Relaxed structures: KLaTi2O6

The amount of N in KLaTi2O6 was varied, by putting it in place of one O atom (site 2 of 3) in cells of 40, 20 and 10 atoms. In each cell the atoms and the lattice relaxed.

KLaTi2O6 (P4/mmm), relaxed in WC (Quantum ESPRESSO):
{"group": "P4/mmm", "cell": {"a": 3.889, "c": 7.812}, "sites": [["K", "1d", 0.5, 0.5, 0.5], ["La", "1c", 0.5, 0.5, 0], ["O", "1a", 0, 0, 0], ["O", "1b", 0, 0, 0.5], ["O", "4i", 0, 0.5, 0.2292], ["Ti", "2g", 0, 0, 0.2565]]}

KLaTi2O6 (P4/mmm), relaxed in LAK (VASP):
{"group": "P4/mmm", "cell": {"a": 3.939, "c": 7.907}, "sites": [["K", "1d", 0.5, 0.5, 0.5], ["La", "1c", 0.5, 0.5, 0], ["O", "1a", 0, 0, 0], ["O", "1b", 0, 0, 0.5], ["O", "4i", 0, 0.5, 0.2305], ["Ti", "2g", 0, 0, 0.2575]]}

N substituting for O (site 2 of 3) in KLaTi2O6 (P4/mmm), 4.17% N, spin-polarized, relaxed in r2SCAN (VASP):
{"group": "I4/mmm", "cell": {"a": 7.821, "c": 15.728}, "sites": [["K", "8f", 0.25, 0.25, 0.25], ["La", "8h", 0.2464, 0.2464, 0.5], ["N", "2a", 0, 0, 0], ["O", "2b", 0, 0, 0.5], ["O", "4c", 0, 0.5, 0], ["O", "4d", 0, 0.5, 0.25], ["O", "4e", 0, 0, 0.2517], ["O", "16n", 0, 0.2502, 0.3854], ["O", "16n", 0, 0.2506, 0.1153], ["Ti", "4e", 0, 0, 0.1271], ["Ti", "4e", 0, 0, 0.37], ["Ti", "8g", 0, 0.5, 0.1284]]}

N substituting for O (site 2 of 3) in KLaTi2O6 (P4/mmm), 8.33% N, spin-polarized, relaxed in r2SCAN (VASP):
{"group": "I4/mmm", "cell": {"a": 5.53, "c": 15.791}, "sites": [["K", "4d", 0, 0.5, 0.25], ["La", "4c", 0, 0.5, 0], ["N", "2a", 0, 0, 0], ["O", "2b", 0, 0, 0.5], ["O", "4e", 0, 0, 0.252], ["O", "16m", 0.2499, 0.2499, 0.1152], ["Ti", "4e", 0, 0, 0.129], ["Ti", "4e", 0, 0, 0.3713]]}

N substituting for O (site 2 of 3) in KLaTi2O6 (P4/mmm), 8.33% N, spin-polarized, relaxed in PBEsol (VASP):
{"group": "I4/mmm", "cell": {"a": 5.503, "c": 15.711}, "sites": [["K", "4d", 0, 0.5, 0.25], ["La", "4c", 0, 0.5, 0], ["N", "2a", 0, 0, 0], ["O", "2b", 0, 0, 0.5], ["O", "4e", 0, 0, 0.2521], ["O", "16m", 0.2499, 0.2499, 0.1145], ["Ti", "4e", 0, 0, 0.1278], ["Ti", "4e", 0, 0, 0.3716]]}

N substituting for O (site 2 of 3) in KLaTi2O6 (P4/mmm), 16.7% N, spin-polarized, relaxed in r2SCAN (VASP):
10
Lattice="3.9236 0 0 0 3.9236 0 0 0 7.9165" pbc="T T T"
Ti 1.939 1.939 1.899
O 3.901 1.939 2.111
O 1.939 3.901 2.111
N 1.939 1.939 3.935
La 3.901 3.901 3.935
O 3.901 1.939 5.76
O 1.939 3.901 5.76
Ti 1.939 1.939 5.972
O 1.939 1.939 7.894
K 3.901 3.901 7.894

N substituting for O (site 2 of 3) in KLaTi2O6 (P4/mmm), 16.7% N, spin-polarized, relaxed in PBEsol (VASP):
10
Lattice="3.9038 0 0 0 3.9038 0 0 0 7.8695" pbc="T T T"
Ti 1.929 1.929 1.9
O 3.881 1.929 2.106
O 1.929 3.881 2.106
N 1.929 1.929 3.912
La 3.881 3.881 3.912
O 3.881 1.929 5.718
O 1.929 3.881 5.718
Ti 1.929 1.929 5.924
O 1.929 1.929 7.847
K 3.881 3.881 7.847

N substituting for O (site 2 of 3) in KLaTi2O6 (P4/mmm), 16.7% N, spin-polarized, relaxed in WC (Quantum ESPRESSO):
10
Lattice="3.9065 0 0 0 3.9065 0 0 0 7.878" pbc="T T T"
Ti 1.931 1.931 1.899
O 3.884 1.931 2.104
O 1.931 3.884 2.104
N 1.931 1.931 3.916
La 3.884 3.884 3.916
O 3.884 1.931 5.728
O 1.931 3.884 5.728
Ti 1.931 1.931 5.934
O 1.931 1.931 7.855
K 3.884 3.884 7.855

N substituting for O (site 2 of 3) in KLaTi2O6 (P4/mmm), 16.7% N, spin-polarized, relaxed in LAK (VASP):
10
Lattice="3.957 0 0 0 3.957 0 0 0 7.9852" pbc="T T T"
Ti 1.956 1.956 1.908
O 3.934 1.956 2.123
O 1.956 3.934 2.123
N 1.956 1.956 3.97
La 3.934 3.934 3.97
O 3.934 1.956 5.816
O 1.956 3.934 5.816
Ti 1.956 1.956 6.031
O 1.956 1.956 7.962
K 3.934 3.934 7.962
